Relaxed structures: Nb4Ru5Zn

One point defect at a time was put into Nb4Ru5Zn: Zn vacancy; Nb vacancy (14-fold site); Nb-on-Ru antisite (next to 8 Nb and 6 Ru). The perfect cell has 40 atoms. Its lattice was held, and the atoms relaxed.

A neutral Zn vacancy in Nb4Ru5Zn (P4/mmm), 40-atom cell, relaxed in r2SCAN:
{"group": "I4/mmm", "cell": {"a": 6.31, "c": 30.781}, "sites": [["Nb", "4e", 0, 0, 0.0912], ["Nb", "4e", 0, 0, 0.1982], ["Nb", "4e", 0, 0, 0.3021], ["Nb", "4e", 0, 0, 0.4077], ["Nb", "8g", 0, 0.5, 0.0926], ["Nb", "8g", 0, 0.5, 0.1982], ["Ru", "8f", 0.25, 0.25, 0.25], ["Ru", "16m", 0.249, 0.249, 0.1467], ["Ru", "16m", 0.2498, 0.2498, 0.0477], ["Zn", "2b", 0, 0, 0.5], ["Zn", "4c", 0, 0.5, 0]]}

A neutral Zn vacancy in Nb4Ru5Zn (P4/mmm), 40-atom cell, relaxed in PBEsol:
{"group": "I4/mmm", "cell": {"a": 6.291, "c": 30.404}, "sites": [["Nb", "4e", 0, 0, 0.0916], ["Nb", "4e", 0, 0, 0.1983], ["Nb", "4e", 0, 0, 0.3021], ["Nb", "4e", 0, 0, 0.4073], ["Nb", "8g", 0, 0.5, 0.0929], ["Nb", "8g", 0, 0.5, 0.1982], ["Ru", "8f", 0.25, 0.25, 0.25], ["Ru", "16m", 0.2488, 0.2488, 0.1471], ["Ru", "16m", 0.249, 0.249, 0.0474], ["Zn", "2b", 0, 0, 0.5], ["Zn", "4c", 0, 0.5, 0]]}

A neutral Zn vacancy in Nb4Ru5Zn (P4/mmm), 40-atom cell, relaxed in r2SCAN+D3(BJ)-ATM:
{"group": "I4/mmm", "cell": {"a": 6.296, "c": 30.704}, "sites": [["Nb", "4e", 0, 0, 0.0912], ["Nb", "4e", 0, 0, 0.1981], ["Nb", "4e", 0, 0, 0.3021], ["Nb", "4e", 0, 0, 0.4077], ["Nb", "8g", 0, 0.5, 0.0925], ["Nb", "8g", 0, 0.5, 0.1982], ["Ru", "8f", 0.25, 0.25, 0.25], ["Ru", "16m", 0.249, 0.249, 0.1467], ["Ru", "16m", 0.2496, 0.2496, 0.0475], ["Zn", "2b", 0, 0, 0.5], ["Zn", "4c", 0, 0.5, 0]]}

A neutral Nb vacancy (14-fold site) in Nb4Ru5Zn (P4/mmm), 40-atom cell, relaxed in r2SCAN:
{"group": "I4mm", "cell": {"a": 6.31, "c": 30.781}, "sites": [["Nb", "2a", 0, 0, 0.0553], ["Nb", "2a", 0, 0, 0.3431], ["Nb", "2a", 0, 0, 0.4494], ["Nb", "2a", 0, 0, 0.5547], ["Nb", "2a", 0, 0, 0.6587], ["Nb", "2a", 0, 0, 0.8429], ["Nb", "2a", 0, 0, 0.9487], ["Nb", "4b", 0, 0.5, 0.0536], ["Nb", "4b", 0, 0.5, 0.1571], ["Nb", "4b", 0, 0.5, 0.3433], ["Nb", "4b", 0, 0.5, 0.4489], ["Ru", "8c", 0.248, 0.248, 0.0006], ["Ru", "8c", 0.2488, 0.2488, 0.2981], ["Ru", "8c", 0.2492, 0.2492, 0.1021], ["Ru", "8c", 0.2497, 0.2497, 0.8974], ["Ru", "8c", 0.2498, 0.2498, 0.2002], ["Zn", "2a", 0, 0, 0.2464], ["Zn", "2a", 0, 0, 0.7483], ["Zn", "4b", 0, 0.5, 0.2488]]}

A neutral Nb vacancy (14-fold site) in Nb4Ru5Zn (P4/mmm), 40-atom cell, relaxed in PBEsol:
{"group": "I4mm", "cell": {"a": 6.291, "c": 30.404}, "sites": [["Nb", "2a", 0, 0, 0.0553], ["Nb", "2a", 0, 0, 0.3437], ["Nb", "2a", 0, 0, 0.4495], ["Nb", "2a", 0, 0, 0.5542], ["Nb", "2a", 0, 0, 0.6582], ["Nb", "2a", 0, 0, 0.843], ["Nb", "2a", 0, 0, 0.9486], ["Nb", "4b", 0, 0.5, 0.0535], ["Nb", "4b", 0, 0.5, 0.1568], ["Nb", "4b", 0, 0.5, 0.3436], ["Nb", "4b", 0, 0.5, 0.4489], ["Ru", "8c", 0.2473, 0.2473, 0.0004], ["Ru", "8c", 0.2483, 0.2483, 0.1024], ["Ru", "8c", 0.2487, 0.2487, 0.2978], ["Ru", "8c", 0.2489, 0.2489, 0.2003], ["Ru", "8c", 0.2494, 0.2494, 0.8977], ["Zn", "2a", 0, 0, 0.2467], ["Zn", "2a", 0, 0, 0.7481], ["Zn", "4b", 0, 0.5, 0.2488]]}

A neutral Nb vacancy (14-fold site) in Nb4Ru5Zn (P4/mmm), 40-atom cell, relaxed in r2SCAN+D3(BJ)-ATM:
{"group": "I4mm", "cell": {"a": 6.296, "c": 30.704}, "sites": [["Nb", "2a", 0, 0, 0.0553], ["Nb", "2a", 0, 0, 0.3432], ["Nb", "2a", 0, 0, 0.4494], ["Nb", "2a", 0, 0, 0.5546], ["Nb", "2a", 0, 0, 0.6586], ["Nb", "2a", 0, 0, 0.8429], ["Nb", "2a", 0, 0, 0.9487], ["Nb", "4b", 0, 0.5, 0.0535], ["Nb", "4b", 0, 0.5, 0.157], ["Nb", "4b", 0, 0.5, 0.3433], ["Nb", "4b", 0, 0.5, 0.4489], ["Ru", "8c", 0.248, 0.248, 0.0006], ["Ru", "8c", 0.2488, 0.2488, 0.2979], ["Ru", "8c", 0.249, 0.249, 0.1022], ["Ru", "8c", 0.2494, 0.2494, 0.2003], ["Ru", "8c", 0.2496, 0.2496, 0.8974], ["Zn", "2a", 0, 0, 0.2465], ["Zn", "2a", 0, 0, 0.7482], ["Zn", "4b", 0, 0.5, 0.2488]]}

A neutral Nb-on-Ru antisite (next to 8 Nb and 6 Ru) in Nb4Ru5Zn (P4/mmm), 40-atom cell, relaxed in r2SCAN:
{"group": "I4mm", "cell": {"a": 6.31, "c": 30.781}, "sites": [["Nb", "2a", 0, 0, 0.3516], ["Nb", "8c", 0.2493, 0.2493, 0.4063], ["Nb", "8c", 0.2493, 0.2493, 0.3016], ["Nb", "8c", 0.2498, 0.2498, 0.1982], ["Nb", "8c", 0.25, 0.25, 0.5939], ["Ru", "2a", 0, 0, 0.0485], ["Ru", "2a", 0, 0, 0.1461], ["Ru", "2a", 0, 0, 0.2477], ["Ru", "2a", 0, 0, 0.4527], ["Ru", "2a", 0, 0, 0.5491], ["Ru", "2a", 0, 0, 0.6478], ["Ru", "2a", 0, 0, 0.75], ["Ru", "2a", 0, 0, 0.852], ["Ru", "2a", 0, 0, 0.9514], ["Ru", "4b", 0, 0.5, 0.0488], ["Ru", "4b", 0, 0.5, 0.1478], ["Ru", "4b", 0, 0.5, 0.2504], ["Ru", "4b", 0, 0.5, 0.3524], ["Ru", "4b", 0, 0.5, 0.452], ["Zn", "8c", 0.2493, 0.2493, 0]]}

A neutral Nb-on-Ru antisite (next to 8 Nb and 6 Ru) in Nb4Ru5Zn (P4/mmm), 40-atom cell, relaxed in r2SCAN+D3(BJ)-ATM:
{"group": "I4mm", "cell": {"a": 6.296, "c": 30.704}, "sites": [["Nb", "2a", 0, 0, 0.3517], ["Nb", "8c", 0.2493, 0.2493, 0.4063], ["Nb", "8c", 0.2493, 0.2493, 0.3016], ["Nb", "8c", 0.2498, 0.2498, 0.1982], ["Nb", "8c", 0.25, 0.25, 0.5939], ["Ru", "2a", 0, 0, 0.0484], ["Ru", "2a", 0, 0, 0.1461], ["Ru", "2a", 0, 0, 0.2479], ["Ru", "2a", 0, 0, 0.4528], ["Ru", "2a", 0, 0, 0.5489], ["Ru", "2a", 0, 0, 0.6479], ["Ru", "2a", 0, 0, 0.7499], ["Ru", "2a", 0, 0, 0.852], ["Ru", "2a", 0, 0, 0.9515], ["Ru", "4b", 0, 0.5, 0.0486], ["Ru", "4b", 0, 0.5, 0.1478], ["Ru", "4b", 0, 0.5, 0.2504], ["Ru", "4b", 0, 0.5, 0.3524], ["Ru", "4b", 0, 0.5, 0.4521], ["Zn", "8c", 0.2493, 0.2493, 0.0001]]}
